Relaxed structures: MgB2C2

Hydrostatic pressure was applied to MgB2C2. The atoms and the lattice relaxed at each pressure.

MgB2C2 (Pnnm), relaxed in r2SCAN (VASP):
{"group": "Pnnm", "cell": {"a": 4.617, "b": 7.183, "c": 2.766}, "sites": [["B", "4g", 0.1179, 0.7297, 0.5], ["C", "4g", 0.2132, 0.2202, 0.5], ["Mg", "2a", 0, 0, 0]]}

MgB2C2 (Pnnm), relaxed in WC (Quantum ESPRESSO):
{"group": "Pnnm", "cell": {"a": 4.618, "b": 7.184, "c": 2.766}, "sites": [["B", "4g", 0.1159, 0.7297, 0.5], ["C", "4g", 0.2156, 0.2211, 0.5], ["Mg", "2a", 0, 0, 0]]}

MgB2C2 (Pnnm), at 5 GPa, relaxed in r2SCAN (VASP):
{"group": "Pnnm", "cell": {"a": 4.577, "b": 7.015, "c": 2.751}, "sites": [["B", "4g", 0.1078, 0.7271, 0.5], ["C", "4g", 0.2228, 0.2179, 0.5], ["Mg", "2a", 0, 0, 0]]}

MgB2C2 (Pnnm), at 5 GPa, relaxed in PBEsol (VASP):
{"group": "Pnnm", "cell": {"a": 4.577, "b": 6.982, "c": 2.753}, "sites": [["B", "4g", 0.1041, 0.7263, 0.5], ["C", "4g", 0.2267, 0.2179, 0.5], ["Mg", "2a", 0, 0, 0]]}

MgB2C2 (Pnnm), at 5 GPa, relaxed in WC (Quantum ESPRESSO):
{"group": "Pnnm", "cell": {"a": 4.576, "b": 7.003, "c": 2.751}, "sites": [["B", "4g", 0.1046, 0.7267, 0.5], ["C", "4g", 0.2263, 0.2183, 0.5], ["Mg", "2a", 0, 0, 0]]}

MgB2C2 (Pnnm), at 10 GPa, relaxed in r2SCAN (VASP):
{"group": "Pnnm", "cell": {"a": 4.539, "b": 6.873, "c": 2.738}, "sites": [["B", "4g", 0.099, 0.7245, 0.5], ["C", "4g", 0.2311, 0.2154, 0.5], ["Mg", "2a", 0, 0, 0]]}

MgB2C2 (Pnnm), at 10 GPa, relaxed in PBEsol (VASP):
{"group": "Pnnm", "cell": {"a": 4.535, "b": 6.832, "c": 2.74}, "sites": [["B", "4g", 0.0937, 0.7231, 0.5], ["C", "4g", 0.2364, 0.2146, 0.5], ["Mg", "2a", 0, 0, 0]]}

MgB2C2 (Pnnm), at 10 GPa, relaxed in WC (Quantum ESPRESSO):
{"group": "Pnnm", "cell": {"a": 4.535, "b": 6.852, "c": 2.738}, "sites": [["B", "4g", 0.0944, 0.7236, 0.5], ["C", "4g", 0.2357, 0.2151, 0.5], ["Mg", "2a", 0, 0, 0]]}

MgB2C2 (Pnnm), at 15 GPa, relaxed in r2SCAN (VASP):
{"group": "Pnnm", "cell": {"a": 4.502, "b": 6.751, "c": 2.726}, "sites": [["B", "4g", 0.091, 0.722, 0.5], ["C", "4g", 0.2385, 0.2126, 0.5], ["Mg", "2a", 0, 0, 0]]}

MgB2C2 (Pnnm), at 15 GPa, relaxed in PBEsol (VASP):
{"group": "Pnnm", "cell": {"a": 4.495, "b": 6.703, "c": 2.728}, "sites": [["B", "4g", 0.0843, 0.7201, 0.5], ["C", "4g", 0.2449, 0.2111, 0.5], ["Mg", "2a", 0, 0, 0]]}

MgB2C2 (Pnnm), at 15 GPa, relaxed in WC (Quantum ESPRESSO):
{"group": "Pnnm", "cell": {"a": 4.494, "b": 6.721, "c": 2.726}, "sites": [["B", "4g", 0.085, 0.7205, 0.5], ["C", "4g", 0.2442, 0.2117, 0.5], ["Mg", "2a", 0, 0, 0]]}

MgB2C2 (Pnnm), at 20 GPa, relaxed in r2SCAN (VASP):
{"group": "Pnnm", "cell": {"a": 4.468, "b": 6.645, "c": 2.715}, "sites": [["B", "4g", 0.0837, 0.7196, 0.5], ["C", "4g", 0.245, 0.2098, 0.5], ["Mg", "2a", 0, 0, 0]]}

MgB2C2 (Pnnm), at 20 GPa, relaxed in PBEsol (VASP):
{"group": "Pnnm", "cell": {"a": 4.451, "b": 6.588, "c": 2.717}, "sites": [["B", "4g", 0.0745, 0.7168, 0.5], ["C", "4g", 0.2464, 0.7072, 0], ["Mg", "2a", 0, 0, 0]]}

MgB2C2 (Pnnm), at 20 GPa, relaxed in WC (Quantum ESPRESSO):
{"group": "Pnnm", "cell": {"a": 4.456, "b": 6.608, "c": 2.714}, "sites": [["B", "4g", 0.0768, 0.7177, 0.5], ["C", "4g", 0.2484, 0.7084, 0], ["Mg", "2a", 0, 0, 0]]}
